Relaxed structures: Cu2SnP2

Films of Cu2SnP2 with (10-11) faces were cut to different thicknesses. Each has the bulk's composition, and bare surfaces. Indices refer to the conventional cell of the ordered crystal (P-3m1). The in-plane lattice was held at the bulk's, and all atoms relaxed.

Cu2SnP2 (P-3m1), relaxed in r2SCAN+D3(BJ):
{"group": "P-3m1", "cell": {"a": 3.795, "c": 6.569}, "sites": [["Cu", "2d", "1/3", "2/3", 0.3977], ["P", "2d", "1/3", "2/3", 0.747], ["Sn", "1a", 0, 0, 0]]}

The (10-11) surface of Cu2SnP2 (P-3m1), 5.9 Å film, relaxed in r2SCAN:
10
Lattice="3.8239 0 0 -1.912 7.3948 0 0 0 17.5367" pbc="T T F"
Cu 0 5.499 6.854
P 1.912 6.697 6.894
Sn 1.912 1.385 7.272
P 0 3.421 7.687
Cu 1.912 4.736 8.283
Cu 1.912 7.05 9.254
P 1.912 0.97 9.849
Sn 0 3.006 10.265
P 1.912 5.088 10.643
Cu 0 6.286 10.683

The (10-11) surface of Cu2SnP2 (P-3m1), 5.9 Å film, relaxed in PBEsol:
10
Lattice="3.7905 0 0 -1.8953 7.3786 0 0 0 17.5367" pbc="T T F"
Cu 0 5.492 6.869
P 1.895 6.681 6.892
Sn 1.895 1.363 7.301
P 0 3.412 7.659
Cu 1.895 4.714 8.307
Cu 1.895 7.046 9.23
P 1.895 0.97 9.878
Sn 0 3.018 10.236
P 1.895 5.079 10.645
Cu 0 6.268 10.668

The (10-11) surface of Cu2SnP2 (P-3m1), 5.9 Å film, relaxed in r2SCAN+D3(BJ):
10
Lattice="3.794 0 0 -1.897 7.3453 0 0 0 17.5367" pbc="T T F"
Cu 0 5.45 6.843
P 1.897 6.662 6.876
Sn 1.897 1.363 7.284
P 0 3.385 7.673
Cu 1.897 4.704 8.301
Cu 1.897 7.003 9.236
P 1.897 0.977 9.864
Sn 0 2.998 10.253
P 1.897 5.045 10.661
Cu 0 6.257 10.693

The (10-11) surface of Cu2SnP2 (P-3m1), 8.8 Å film, relaxed in r2SCAN:
15
Lattice="3.8239 0 0 -1.912 7.3948 0 0 0 20.4766" pbc="T T F"
Cu 0 5.586 6.925
P 1.912 6.788 7.043
Sn 1.912 1.415 7.227
P 0 3.419 7.612
Cu 1.912 4.669 8.11
Cu 1.912 6.902 9.374
P 1.912 0.916 9.898
Sn 0 2.927 10.238
P 1.912 4.938 10.579
Cu 0 6.348 11.103
Cu 1.912 1.185 12.367
P 0 2.435 12.865
Sn 1.912 4.439 13.25
P 0 6.461 13.433
Cu 0 0.269 13.552

The (10-11) surface of Cu2SnP2 (P-3m1), 8.8 Å film, relaxed in PBEsol:
15
Lattice="3.7905 0 0 -1.8953 7.3786 0 0 0 20.4766" pbc="T T F"
Cu 0 5.612 6.959
P 1.895 6.806 7.082
Sn 1.895 1.464 7.245
P 0 3.442 7.592
Cu 1.895 4.672 8.157
Cu 1.895 6.913 9.389
P 1.895 0.898 9.906
Sn 0 2.921 10.238
P 1.895 4.944 10.57
Cu 0 6.307 11.087
Cu 1.895 1.17 12.32
P 0 2.4 12.884
Sn 1.895 4.377 13.231
P 0 6.414 13.394
Cu 0 0.23 13.518

The (10-11) surface of Cu2SnP2 (P-3m1), 8.8 Å film, relaxed in r2SCAN+D3(BJ):
15
Lattice="3.794 0 0 -1.897 7.3453 0 0 0 20.4766" pbc="T T F"
Cu 0 5.534 6.914
P 1.897 6.75 7.043
Sn 1.897 1.41 7.236
P 0 3.385 7.612
Cu 1.897 4.644 8.141
Cu 1.897 6.86 9.375
P 1.897 0.916 9.898
Sn 0 2.908 10.238
P 1.897 4.899 10.579
Cu 0 6.3 11.101
Cu 1.897 1.172 12.335
P 0 2.431 12.865
Sn 1.897 4.406 13.241
P 0 6.411 13.434
Cu 0 0.282 13.562

The (10-11) surface of Cu2SnP2 (P-3m1), 11.8 Å film, relaxed in r2SCAN:
20
Lattice="3.8239 0 0 -1.912 7.3948 0 0 0 23.4165" pbc="T T F"
Cu 0 5.541 6.852
P 1.912 6.758 6.977
Sn 1.912 1.351 7.272
P 0 3.397 7.599
Cu 1.912 4.681 8.102
Cu 1.912 6.95 9.33
P 1.912 0.936 9.978
Sn 0 2.945 10.19
P 1.912 4.951 10.517
Cu 0 6.287 11.002
Cu 1.912 1.031 12.414
P 0 2.367 12.899
Sn 1.912 4.373 13.226
P 0 6.382 13.439
Cu 0 0.368 14.087
Cu 0 2.638 15.314
P 1.912 3.921 15.818
Sn 0 5.967 16.144
P 0 0.56 16.439
Cu 1.912 1.777 16.565

The (10-11) surface of Cu2SnP2 (P-3m1), 11.8 Å film, relaxed in PBEsol:
20
Lattice="3.7905 0 0 -1.8953 7.3786 0 0 0 23.4165" pbc="T T F"
Cu 0 5.583 6.883
P 1.895 6.791 6.995
Sn 1.895 1.402 7.303
P 0 3.435 7.593
Cu 1.895 4.707 8.144
Cu 1.895 6.998 9.328
P 1.895 0.944 10.018
Sn 0 2.97 10.187
P 1.895 4.994 10.506
Cu 0 6.272 11.01
Cu 1.895 1.03 12.406
P 0 2.308 12.911
Sn 1.895 4.333 13.23
P 0 6.359 13.398
Cu 0 0.304 14.088
Cu 0 2.596 15.273
P 1.895 3.867 15.823
Sn 0 5.9 16.114
P 0 0.512 16.421
Cu 1.895 1.719 16.533

The (10-11) surface of Cu2SnP2 (P-3m1), 11.8 Å film, relaxed in r2SCAN+D3(BJ):
20
Lattice="3.794 0 0 -1.897 7.3453 0 0 0 23.4165" pbc="T T F"
Cu 0 5.494 6.849
P 1.897 6.726 6.984
Sn 1.897 1.351 7.29
P 0 3.364 7.6
Cu 1.897 4.66 8.136
Cu 1.897 6.911 9.339
P 1.897 0.94 9.988
Sn 0 2.928 10.196
P 1.897 4.913 10.526
Cu 0 6.246 11.009
Cu 1.897 1.023 12.407
P 0 2.356 12.89
Sn 1.897 4.341 13.221
P 0 6.33 13.428
Cu 0 0.359 14.077
Cu 0 2.609 15.28
P 1.897 3.906 15.816
Sn 0 5.918 16.127
P 0 0.543 16.432
Cu 1.897 1.776 16.567
